Relaxed structures: Ba2YTaO6

Films of Ba2YTaO6 with (100) faces were cut to different thicknesses. Each has the bulk's composition, and bare surfaces. The in-plane lattice was held at the bulk's, and all atoms relaxed.

Ba2YTaO6 (I4/m), relaxed in r2SCAN+D3(BJ)-ATM:
{"group": "I4/m", "cell": {"a": 5.952, "c": 8.465}, "sites": [["Ba", "4d", 0, 0.5, 0.25], ["O", "4e", 0, 0, 0.2643], ["O", "8h", 0.2091, 0.7383, 0.5], ["Ta", "2b", 0, 0, 0.5], ["Y", "2a", 0, 0, 0]]}

The (100) surface of Ba2YTaO6 (I4/m), 5.9 Å film, relaxed in HSE06:
20
Lattice="8.4685 0 0 0 5.9573 0 0 0 18.6782" pbc="T T F"
O 0 1.712 6.861
O 4.234 4.744 6.897
Ba 2.14 0.092 7.414
Ba 6.328 0.092 7.414
Ta 0 2.874 8.283
Y 4.234 3.238 8.304
O 0 4.841 8.324
O 1.982 3.001 8.39
O 6.487 3.001 8.39
O 4.234 1.048 8.747
O 0 1.931 9.931
O 2.253 5.935 10.289
O 6.216 5.935 10.289
Ta 4.234 0.105 10.395
O 4.234 4.095 10.354
Y 0 5.698 10.375
Ba 2.094 2.886 11.264
Ba 6.375 2.886 11.264
O 4.234 1.266 11.817
O 0 4.192 11.781

The (100) surface of Ba2YTaO6 (I4/m), 5.9 Å film, relaxed in PBEsol:
20
Lattice="8.4504 0 0 0 5.9186 0 0 0 18.6782" pbc="T T F"
O 0 1.699 6.872
O 4.225 4.725 6.913
Ba 2.138 0.106 7.436
Ba 6.313 0.106 7.436
Ta 0 2.859 8.3
Y 4.225 3.228 8.327
O 0 4.826 8.298
O 1.983 2.986 8.434
O 6.467 2.986 8.434
O 4.225 1.047 8.725
O 0 1.912 9.954
O 2.242 5.892 10.244
O 6.208 5.892 10.244
Ta 4.225 0.101 10.378
O 4.225 4.052 10.38
Y 0 5.65 10.351
Ba 2.087 2.853 11.242
Ba 6.363 2.853 11.242
O 4.225 1.261 11.806
O 0 4.153 11.765

The (100) surface of Ba2YTaO6 (I4/m), 5.9 Å film, relaxed in r2SCAN:
20
Lattice="8.4804 0 0 0 5.9654 0 0 0 18.6782" pbc="T T F"
O 0 1.728 6.851
O 4.24 4.756 6.889
Ba 2.141 0.104 7.412
Ba 6.34 0.104 7.412
Ta 0 2.883 8.282
Y 4.24 3.248 8.303
O 0 4.853 8.316
O 1.986 3.008 8.396
O 6.494 3.008 8.396
O 4.24 1.054 8.751
O 0 1.929 9.928
O 2.254 5.94 10.283
O 6.227 5.94 10.283
Ta 4.24 0.099 10.396
O 4.24 4.095 10.362
Y 0 5.7 10.375
Ba 2.1 2.879 11.267
Ba 6.381 2.879 11.267
O 4.24 1.255 11.828
O 0 4.192 11.789

The (100) surface of Ba2YTaO6 (I4/m), 5.9 Å film, relaxed in r2SCAN+D3(BJ)-ATM:
20
Lattice="8.4661 0 0 0 5.9536 0 0 0 18.6782" pbc="T T F"
O 0 1.726 6.85
O 4.233 4.743 6.884
Ba 2.137 0.104 7.409
Ba 6.329 0.104 7.409
Ta 0 2.879 8.283
Y 4.233 3.241 8.304
O 0 4.847 8.314
O 1.984 3.003 8.399
O 6.482 3.003 8.399
O 4.233 1.049 8.748
O 0 1.928 9.93
O 2.249 5.927 10.279
O 6.217 5.927 10.279
Ta 4.233 0.098 10.395
O 4.233 4.084 10.364
Y 0 5.69 10.374
Ba 2.096 2.873 11.269
Ba 6.371 2.873 11.269
O 4.233 1.251 11.828
O 0 4.187 11.794

The (100) surface of Ba2YTaO6 (I4/m), 8.9 Å film, relaxed in HSE06:
30
Lattice="8.4685 0 0 0 5.9573 0 0 0 21.6375" pbc="T T F"
O 4.234 5.038 6.768
O 0 1.509 6.864
Ba 2.141 0.072 7.754
Ba 6.328 0.072 7.754
Y 4.234 3.258 7.775
O 1.969 3.101 7.936
O 6.499 3.101 7.936
Ta 0 2.884 8.094
O 0 4.794 8.821
O 4.234 1.265 9.251
O 4.234 4.374 9.62
O 0 1.923 9.686
Y 0 0 10.819
O 2.233 0 10.819
Ta 4.234 0 10.819
O 6.235 0 10.819
Ba 2.299 2.979 10.819
Ba 6.17 2.979 10.819
O 4.234 1.584 12.017
O 0 4.034 11.952
O 4.234 4.693 12.387
O 0 1.164 12.817
Ta 0 3.073 13.544
O 1.969 2.856 13.701
O 6.499 2.856 13.701
Y 4.234 2.699 13.863
Ba 2.141 5.886 13.884
Ba 6.328 5.886 13.884
O 0 4.449 14.774
O 4.234 0.92 14.869

The (100) surface of Ba2YTaO6 (I4/m), 8.9 Å film, relaxed in PBEsol:
30
Lattice="8.4504 0 0 0 5.9186 0 0 0 21.6375" pbc="T T F"
O 4.225 5.041 6.798
O 0 1.475 6.898
Ba 2.139 0.084 7.806
Ba 6.312 0.084 7.806
Y 4.225 3.238 7.764
O 1.973 3.093 7.956
O 6.478 3.093 7.956
Ta 0 2.874 8.114
O 0 4.789 8.831
O 4.225 1.272 9.256
O 4.225 4.34 9.613
O 0 1.929 9.719
Y 0 0 10.819
O 2.223 0 10.819
Ta 4.225 0 10.819
O 6.227 0 10.819
Ba 2.302 2.959 10.819
Ba 6.148 2.959 10.819
O 0 3.99 11.919
O 4.225 1.578 12.025
O 4.225 4.646 12.381
O 0 1.129 12.807
Ta 0 3.044 13.524
O 1.973 2.826 13.682
O 6.478 2.826 13.682
Ba 2.139 5.835 13.832
Ba 6.312 5.835 13.832
Y 4.225 2.681 13.873
O 0 4.443 14.74
O 4.225 0.877 14.84

The (100) surface of Ba2YTaO6 (I4/m), 8.9 Å film, relaxed in r2SCAN:
30
Lattice="8.4804 0 0 0 5.9654 0 0 0 21.6375" pbc="T T F"
O 4.24 5.056 6.755
O 0 1.505 6.861
Ba 2.145 0.077 7.766
Ba 6.336 0.077 7.766
Y 4.24 3.262 7.752
O 1.973 3.109 7.93
O 6.508 3.109 7.93
Ta 0 2.889 8.089
O 0 4.799 8.83
O 4.24 1.283 9.258
O 4.24 4.393 9.601
O 0 1.925 9.684
Y 0 0 10.819
O 2.236 0 10.819
Ta 4.24 0 10.819
O 6.244 0 10.819
Ba 2.305 2.983 10.819
Ba 6.176 2.983 10.819
O 4.24 1.572 12.037
O 0 4.04 11.954
O 4.24 4.682 12.379
O 0 1.166 12.808
Ta 0 3.077 13.548
O 1.973 2.856 13.707
O 6.508 2.856 13.707
Y 4.24 2.703 13.885
Ba 2.145 5.888 13.872
Ba 6.336 5.888 13.872
O 0 4.46 14.777
O 4.24 0.909 14.882

The (100) surface of Ba2YTaO6 (I4/m), 8.9 Å film, relaxed in r2SCAN+D3(BJ)-ATM:
30
Lattice="8.4661 0 0 0 5.9536 0 0 0 21.6375" pbc="T T F"
O 4.233 5.05 6.759
O 0 1.499 6.865
Ba 2.142 0.078 7.775
Ba 6.325 0.078 7.775
Y 4.233 3.254 7.752
O 1.971 3.104 7.933
O 6.495 3.104 7.933
Ta 0 2.884 8.092
O 0 4.791 8.834
O 4.233 1.285 9.262
O 4.233 4.385 9.599
O 0 1.923 9.687
Y 0 0 10.819
O 2.232 0 10.819
Ta 4.233 0 10.819
O 6.235 0 10.819
Ba 2.301 2.977 10.819
Ba 6.165 2.977 10.819
O 4.233 1.569 12.039
O 0 4.031 11.95
O 4.233 4.668 12.376
O 0 1.162 12.804
Ta 0 3.07 13.545
O 1.971 2.85 13.704
O 6.495 2.85 13.704
Y 4.233 2.7 13.886
Ba 2.142 5.875 13.863
Ba 6.325 5.875 13.863
O 0 4.454 14.773
O 4.233 0.903 14.879

The (100) surface of Ba2YTaO6 (I4/m), 11.8 Å film, relaxed in HSE06:
40
Lattice="8.4685 0 0 0 5.9573 0 0 0 24.5969" pbc="T T F"
O 0 1.52 6.801
O 4.234 5.036 6.803
Ba 2.133 0.08 7.706
Ba 6.336 0.08 7.706
O 1.971 3.089 7.938
O 6.497 3.089 7.938
Y 4.234 3.267 7.852
Ta 0 2.871 8.058
O 0 4.784 8.777
O 4.234 1.245 9.225
O 0 1.896 9.633
O 4.234 4.349 9.704
O 2.237 0.015 10.809
O 6.232 0.015 10.809
Ta 4.234 0.056 10.786
Y 0 5.891 10.762
Ba 2.194 2.989 10.895
Ba 6.274 2.989 10.895
O 4.234 1.603 12.045
O 0 4.176 12.164
O 4.234 4.76 12.433
O 0 1.375 12.552
Ba 2.04 5.947 13.702
Ba 6.428 5.947 13.702
Ta 0 2.922 13.811
O 1.997 2.963 13.788
Y 4.234 3.045 13.835
O 6.471 2.963 13.788
O 0 4.587 14.893
O 4.234 1.082 14.964
O 0 1.734 15.372
O 4.234 4.152 15.82
Ta 4.234 0.107 16.539
Y 0 5.669 16.745
O 2.263 5.847 16.659
O 6.206 5.847 16.659
Ba 2.101 2.898 16.891
Ba 6.367 2.898 16.891
O 4.234 1.459 17.796
O 0 3.9 17.794

The (100) surface of Ba2YTaO6 (I4/m), 11.8 Å film, relaxed in PBEsol:
40
Lattice="8.4504 0 0 0 5.9186 0 0 0 24.5969" pbc="T T F"
O 0 1.489 6.844
O 4.225 5.035 6.839
Ba 2.133 0.094 7.767
Ba 6.318 0.094 7.767
Y 4.225 3.247 7.854
O 1.975 3.08 7.975
O 6.476 3.08 7.975
Ta 0 2.862 8.088
O 0 4.783 8.787
O 4.225 1.246 9.226
O 0 1.906 9.681
O 4.225 4.308 9.714
O 2.226 0.017 10.809
O 6.225 0.017 10.809
Ta 4.225 0.06 10.795
Y 0 5.85 10.768
Ba 2.195 2.973 10.896
Ba 6.255 2.973 10.896
O 4.225 1.615 12.041
O 0 4.139 12.157
O 4.225 4.739 12.44
O 0 1.345 12.555
Ba 2.03 5.905 13.701
Ba 6.421 5.905 13.701
Ta 0 2.899 13.802
O 1.999 2.942 13.788
O 6.451 2.942 13.788
Y 4.225 3.028 13.829
O 4.225 1.053 14.916
O 0 4.57 14.883
O 0 1.713 15.371
O 4.225 4.095 15.81
Ta 4.225 0.097 16.509
O 2.251 5.798 16.622
O 6.2 5.798 16.622
Y 0 5.631 16.743
Ba 2.093 2.865 16.829
Ba 6.358 2.865 16.829
O 4.225 1.47 17.752
O 0 3.842 17.758

The (100) surface of Ba2YTaO6 (I4/m), 11.8 Å film, relaxed in r2SCAN:
40
Lattice="8.4804 0 0 0 5.9654 0 0 0 24.5969" pbc="T T F"
O 0 1.513 6.795
O 4.24 5.055 6.787
Ba 2.136 0.083 7.721
Ba 6.344 0.083 7.721
Y 4.24 3.27 7.823
O 1.974 3.097 7.929
O 6.506 3.097 7.929
Ta 0 2.873 8.049
O 0 4.785 8.788
O 4.24 1.265 9.226
O 0 1.895 9.626
O 4.24 4.367 9.678
O 2.239 0.017 10.8
O 6.241 0.017 10.8
Ta 4.24 0.058 10.781
Y 0 5.898 10.763
Ba 2.199 2.995 10.885
Ba 6.282 2.995 10.885
O 4.24 1.599 12.052
O 0 4.189 12.178
O 4.24 4.759 12.419
O 0 1.384 12.544
Ba 2.041 5.953 13.712
Ba 6.439 5.953 13.712
Ta 0 2.924 13.815
O 2.001 2.966 13.796
O 6.48 2.966 13.796
Y 4.24 3.05 13.834
O 0 4.581 14.919
O 4.24 1.088 14.97
O 0 1.717 15.371
O 4.24 4.163 15.809
Ta 4.24 0.11 16.548
O 2.266 5.851 16.668
O 6.215 5.851 16.668
Y 0 5.678 16.774
Ba 2.104 2.899 16.876
Ba 6.377 2.899 16.876
O 4.24 1.47 17.802
O 0 3.893 17.81

The (100) surface of Ba2YTaO6 (I4/m), 11.8 Å film, relaxed in r2SCAN+D3(BJ)-ATM:
40
Lattice="8.4661 0 0 0 5.9536 0 0 0 24.5969" pbc="T T F"
O 0 1.509 6.802
O 4.233 5.049 6.793
Ba 2.134 0.085 7.733
Ba 6.332 0.085 7.733
Y 4.233 3.262 7.826
O 1.973 3.092 7.937
O 6.494 3.092 7.937
Ta 0 2.869 8.055
O 0 4.778 8.794
O 4.233 1.267 9.231
O 0 1.893 9.633
O 4.233 4.358 9.681
O 2.235 0.018 10.803
O 6.231 0.018 10.803
Ta 4.233 0.058 10.784
Y 0 5.886 10.766
Ba 2.195 2.99 10.888
Ba 6.271 2.99 10.888
O 4.233 1.598 12.054
O 0 4.18 12.178
O 4.233 4.75 12.419
O 0 1.379 12.543
Ba 2.038 5.941 13.709
Ba 6.429 5.941 13.709
Ta 0 2.918 13.812
O 1.998 2.959 13.794
Y 4.233 3.044 13.831
O 6.468 2.959 13.794
O 0 4.572 14.916
O 4.233 1.084 14.964
O 0 1.709 15.365
O 4.233 4.152 15.803
Ta 4.233 0.108 16.542
O 2.26 5.839 16.66
O 6.206 5.839 16.66
Y 0 5.668 16.771
Ba 2.099 2.891 16.864
Ba 6.367 2.891 16.864
O 4.233 1.468 17.795
O 0 3.881 17.804
